Relaxed structures: ZrTa3C4

In ZrTa3C4, every Ta atom was replaced by Ti, Nb or Hf. Each began in the structure of ZrTa3C4, and the atoms and the lattice relaxed within its symmetry.

ZrTa3C4 (Cmmm), relaxed in SOGGA (VASP):
{"group": "Cmmm", "cell": {"a": 6.343, "b": 8.971, "c": 3.169}, "sites": [["C", "4h", 0.2417, 0, 0.5], ["C", "4i", 0, 0.2461, 0], ["Ta", "2a", 0, 0, 0], ["Ta", "4f", 0.25, 0.25, 0.5], ["Zr", "2b", 0, 0.5, 0]]}

ZrTa3C4 (Cmmm), relaxed in BLYP (VASP):
{"group": "Cmmm", "cell": {"a": 6.484, "b": 9.171, "c": 3.239}, "sites": [["C", "4h", 0.2415, 0, 0.5], ["C", "4i", 0, 0.246, 0], ["Ta", "2a", 0, 0, 0], ["Ta", "4f", 0.25, 0.25, 0.5], ["Zr", "2b", 0, 0.5, 0]]}

ZrTa3C4 (Cmmm), relaxed in LAK (VASP):
{"group": "Cmmm", "cell": {"a": 6.433, "b": 9.102, "c": 3.213}, "sites": [["C", "4h", 0.2409, 0, 0.5], ["C", "4i", 0, 0.2457, 0], ["Ta", "2a", 0, 0, 0], ["Ta", "4f", 0.25, 0.25, 0.5], ["Zr", "2b", 0, 0.5, 0]]}

ZrTa3C4 (Cmmm), relaxed in HSE06 (our DFT code):
{"group": "Cmmm", "cell": {"a": 6.376, "b": 8.992, "c": 3.181}, "sites": [["C", "4h", 0.2417, 0, 0.5], ["C", "4i", 0, 0.2459, 0], ["Ta", "2a", 0, 0, 0], ["Ta", "4f", 0.25, 0.25, 0.5], ["Zr", "2b", 0, 0.5, 0]]}

ZrTa3C4 (Cmmm), relaxed in HSE03 (our DFT code):
{"group": "Cmmm", "cell": {"a": 6.379, "b": 8.996, "c": 3.183}, "sites": [["C", "4h", 0.2417, 0, 0.5], ["C", "4i", 0, 0.2459, 0], ["Ta", "2a", 0, 0, 0], ["Ta", "4f", 0.25, 0.25, 0.5], ["Zr", "2b", 0, 0.5, 0]]}

ZrTa3C4 (Cmmm), relaxed in optB88-vdW (CP2K):
{"group": "Cmmm", "cell": {"a": 6.403, "b": 9.057, "c": 3.198}, "sites": [["C", "4h", 0.24, 0, 0.5], ["C", "4i", 0, 0.2453, 0], ["Ta", "2a", 0, 0, 0], ["Ta", "4f", 0.25, 0.25, 0.5], ["Zr", "2b", 0, 0.5, 0]]}

ZrTi3C4 (Cmmm), relaxed in SOGGA (VASP):
{"group": "Cmmm", "cell": {"a": 6.205, "b": 8.773, "c": 3.109}, "sites": [["C", "4h", 0.2381, 0, 0.5], ["C", "4i", 0, 0.2442, 0], ["Ti", "2a", 0, 0, 0], ["Ti", "4f", 0.25, 0.25, 0.5], ["Zr", "2b", 0, 0.5, 0]]}

ZrTi3C4 (Cmmm), relaxed in BLYP (VASP):
{"group": "Cmmm", "cell": {"a": 6.348, "b": 8.973, "c": 3.18}, "sites": [["C", "4h", 0.2391, 0, 0.5], ["C", "4i", 0, 0.2446, 0], ["Ti", "2a", 0, 0, 0], ["Ti", "4f", 0.25, 0.25, 0.5], ["Zr", "2b", 0, 0.5, 0]]}

ZrTi3C4 (Cmmm), relaxed in LAK (VASP):
{"group": "Cmmm", "cell": {"a": 6.316, "b": 8.93, "c": 3.161}, "sites": [["C", "4h", 0.2388, 0, 0.5], ["C", "4i", 0, 0.2445, 0], ["Ti", "2a", 0, 0, 0], ["Ti", "4f", 0.25, 0.25, 0.5], ["Zr", "2b", 0, 0.5, 0]]}

ZrTi3C4 (Cmmm), relaxed in HSE06 (our DFT code):
{"group": "Cmmm", "cell": {"a": 6.237, "b": 8.819, "c": 3.123}, "sites": [["C", "4h", 0.2385, 0, 0.5], ["C", "4i", 0, 0.2444, 0], ["Ti", "2a", 0, 0, 0], ["Ti", "4f", 0.25, 0.25, 0.5], ["Zr", "2b", 0, 0.5, 0]]}

ZrTi3C4 (Cmmm), relaxed in HSE03 (our DFT code):
{"group": "Cmmm", "cell": {"a": 6.24, "b": 8.822, "c": 3.125}, "sites": [["C", "4h", 0.2385, 0, 0.5], ["C", "4i", 0, 0.2444, 0], ["Ti", "2a", 0, 0, 0], ["Ti", "4f", 0.25, 0.25, 0.5], ["Zr", "2b", 0, 0.5, 0]]}

ZrNb3C4 (Cmmm), relaxed in r2SCAN (our DFT code):
{"group": "Cmmm", "cell": {"a": 6.416, "b": 9.068, "c": 3.203}, "sites": [["C", "4h", 0.2427, 0, 0.5], ["C", "4i", 0, 0.2465, 0], ["Nb", "2a", 0, 0, 0], ["Nb", "4f", 0.25, 0.25, 0.5], ["Zr", "2b", 0, 0.5, 0]]}

ZrNb3C4 (Cmmm), relaxed in PBEsol (our DFT code):
{"group": "Cmmm", "cell": {"a": 6.37, "b": 8.999, "c": 3.179}, "sites": [["C", "4h", 0.2427, 0, 0.5], ["C", "4i", 0, 0.2465, 0], ["Nb", "2a", 0, 0, 0], ["Nb", "4f", 0.25, 0.25, 0.5], ["Zr", "2b", 0, 0.5, 0]]}

ZrNb3C4 (Cmmm), relaxed in SOGGA (VASP):
{"group": "Cmmm", "cell": {"a": 6.353, "b": 8.975, "c": 3.171}, "sites": [["C", "4h", 0.2425, 0, 0.5], ["C", "4i", 0, 0.2465, 0], ["Nb", "2a", 0, 0, 0], ["Nb", "4f", 0.25, 0.25, 0.5], ["Zr", "2b", 0, 0.5, 0]]}

ZrNb3C4 (Cmmm), relaxed in BLYP (VASP):
{"group": "Cmmm", "cell": {"a": 6.498, "b": 9.181, "c": 3.244}, "sites": [["C", "4h", 0.2429, 0, 0.5], ["C", "4i", 0, 0.2466, 0], ["Nb", "2a", 0, 0, 0], ["Nb", "4f", 0.25, 0.25, 0.5], ["Zr", "2b", 0, 0.5, 0]]}

ZrNb3C4 (Cmmm), relaxed in LAK (VASP):
{"group": "Cmmm", "cell": {"a": 6.489, "b": 9.175, "c": 3.239}, "sites": [["C", "4h", 0.2441, 0, 0.5], ["C", "4i", 0, 0.2472, 0], ["Nb", "2a", 0, 0, 0], ["Nb", "4f", 0.25, 0.25, 0.5], ["Zr", "2b", 0, 0.5, 0]]}

ZrNb3C4 (Cmmm), relaxed in HSE06 (our DFT code):
{"group": "Cmmm", "cell": {"a": 6.38, "b": 9.005, "c": 3.185}, "sites": [["C", "4h", 0.2426, 0, 0.5], ["C", "4i", 0, 0.2463, 0], ["Nb", "2a", 0, 0, 0], ["Nb", "4f", 0.25, 0.25, 0.5], ["Zr", "2b", 0, 0.5, 0]]}

ZrNb3C4 (Cmmm), relaxed in HSE03 (our DFT code):
{"group": "Cmmm", "cell": {"a": 6.383, "b": 9.01, "c": 3.187}, "sites": [["C", "4h", 0.2426, 0, 0.5], ["C", "4i", 0, 0.2463, 0], ["Nb", "2a", 0, 0, 0], ["Nb", "4f", 0.25, 0.25, 0.5], ["Zr", "2b", 0, 0.5, 0]]}

ZrHf3C4 (Cmmm), relaxed in r2SCAN (our DFT code):
{"group": "Cmmm", "cell": {"a": 6.588, "b": 9.316, "c": 3.294}, "sites": [["C", "4h", 0.2475, 0, 0.5], ["C", "4i", 0, 0.2488, 0], ["Hf", "2a", 0, 0, 0], ["Hf", "4f", 0.25, 0.25, 0.5], ["Zr", "2b", 0, 0.5, 0]]}

ZrHf3C4 (Cmmm), relaxed in SOGGA (VASP):
{"group": "Cmmm", "cell": {"a": 6.523, "b": 9.224, "c": 3.262}, "sites": [["C", "4h", 0.2476, 0, 0.5], ["C", "4i", 0, 0.2488, 0], ["Hf", "2a", 0, 0, 0], ["Hf", "4f", 0.25, 0.25, 0.5], ["Zr", "2b", 0, 0.5, 0]]}

ZrHf3C4 (Cmmm), relaxed in BLYP (VASP):
{"group": "Cmmm", "cell": {"a": 6.669, "b": 9.431, "c": 3.335}, "sites": [["C", "4h", 0.2475, 0, 0.5], ["C", "4i", 0, 0.2488, 0], ["Hf", "2a", 0, 0, 0], ["Hf", "4f", 0.25, 0.25, 0.5], ["Zr", "2b", 0, 0.5, 0]]}

ZrHf3C4 (Cmmm), relaxed in LAK (VASP):
{"group": "Cmmm", "cell": {"a": 6.623, "b": 9.366, "c": 3.312}, "sites": [["C", "4h", 0.2471, 0, 0.5], ["C", "4i", 0, 0.2486, 0], ["Hf", "2a", 0, 0, 0], ["Hf", "4f", 0.25, 0.25, 0.5], ["Zr", "2b", 0, 0.5, 0]]}

ZrHf3C4 (Cmmm), relaxed in HSE06 (our DFT code):
{"group": "Cmmm", "cell": {"a": 6.581, "b": 9.309, "c": 3.291}, "sites": [["C", "4h", 0.2483, 0, 0.5], ["C", "4i", 0, 0.2492, 0], ["Hf", "2a", 0, 0, 0], ["Hf", "4f", 0.25, 0.25, 0.5], ["Zr", "2b", 0, 0.5, 0]]}

ZrHf3C4 (Cmmm), relaxed in HSE03 (our DFT code):
{"group": "Cmmm", "cell": {"a": 6.582, "b": 9.311, "c": 3.292}, "sites": [["C", "4h", 0.2483, 0, 0.5], ["C", "4i", 0, 0.2492, 0], ["Hf", "2a", 0, 0, 0], ["Hf", "4f", 0.25, 0.25, 0.5], ["Zr", "2b", 0, 0.5, 0]]}

ZrHf3C4 (Cmmm), relaxed in optB88-vdW (CP2K):
{"group": "Cmmm", "cell": {"a": 6.597, "b": 9.329, "c": 3.299}, "sites": [["C", "4h", 0.2467, 0, 0.5], ["C", "4i", 0, 0.2484, 0], ["Hf", "2a", 0, 0, 0], ["Hf", "4f", 0.25, 0.25, 0.5], ["Zr", "2b", 0, 0.5, 0]]}

ZrHf3C4 (Cmmm), held on the lattice of ZrTa3C4, relaxed in r2SCAN (our DFT code):
{"group": "Cmmm", "cell": {"a": 6.39, "b": 9.039, "c": 3.191}, "sites": [["C", "4h", 0.2475, 0, 0.5], ["C", "4i", 0, 0.2488, 0], ["Hf", "2a", 0, 0, 0], ["Hf", "4f", 0.25, 0.25, 0.5], ["Zr", "2b", 0, 0.5, 0]]}

ZrHf3C4 (Cmmm), held on the lattice of ZrTa3C4, relaxed in PBEsol (our DFT code):
{"group": "Cmmm", "cell": {"a": 6.352, "b": 8.984, "c": 3.173}, "sites": [["C", "4h", 0.2477, 0, 0.5], ["C", "4i", 0, 0.2489, 0], ["Hf", "2a", 0, 0, 0], ["Hf", "4f", 0.25, 0.25, 0.5], ["Zr", "2b", 0, 0.5, 0]]}

ZrHf3C4 (Cmmm), held on the lattice of ZrTa3C4, relaxed in SOGGA (VASP):
{"group": "Cmmm", "cell": {"a": 6.342, "b": 8.971, "c": 3.169}, "sites": [["C", "4h", 0.2477, 0, 0.5], ["C", "4i", 0, 0.2489, 0], ["Hf", "2a", 0, 0, 0], ["Hf", "4f", 0.25, 0.25, 0.5], ["Zr", "2b", 0, 0.5, 0]]}

ZrHf3C4 (Cmmm), held on the lattice of ZrTa3C4, relaxed in BLYP (VASP):
{"group": "Cmmm", "cell": {"a": 6.484, "b": 9.171, "c": 3.239}, "sites": [["C", "4h", 0.2477, 0, 0.5], ["C", "4i", 0, 0.2489, 0], ["Hf", "2a", 0, 0, 0], ["Hf", "4f", 0.25, 0.25, 0.5], ["Zr", "2b", 0, 0.5, 0]]}

ZrHf3C4 (Cmmm), held on the lattice of ZrTa3C4, relaxed in LAK (VASP):
{"group": "Cmmm", "cell": {"a": 6.433, "b": 9.102, "c": 3.213}, "sites": [["C", "4h", 0.2473, 0, 0.5], ["C", "4i", 0, 0.2487, 0], ["Hf", "2a", 0, 0, 0], ["Hf", "4f", 0.25, 0.25, 0.5], ["Zr", "2b", 0, 0.5, 0]]}

ZrHf3C4 (Cmmm), held on the lattice of ZrTa3C4, relaxed in HSE06 (our DFT code):
{"group": "Cmmm", "cell": {"a": 6.375, "b": 8.993, "c": 3.181}, "sites": [["C", "4h", 0.2483, 0, 0.5], ["C", "4i", 0, 0.2492, 0], ["Hf", "2a", 0, 0, 0], ["Hf", "4f", 0.25, 0.25, 0.5], ["Zr", "2b", 0, 0.5, 0]]}

ZrHf3C4 (Cmmm), held on the lattice of ZrTa3C4, relaxed in HSE03 (our DFT code):
{"group": "Cmmm", "cell": {"a": 6.378, "b": 8.997, "c": 3.183}, "sites": [["C", "4h", 0.2483, 0, 0.5], ["C", "4i", 0, 0.2492, 0], ["Hf", "2a", 0, 0, 0], ["Hf", "4f", 0.25, 0.25, 0.5], ["Zr", "2b", 0, 0.5, 0]]}
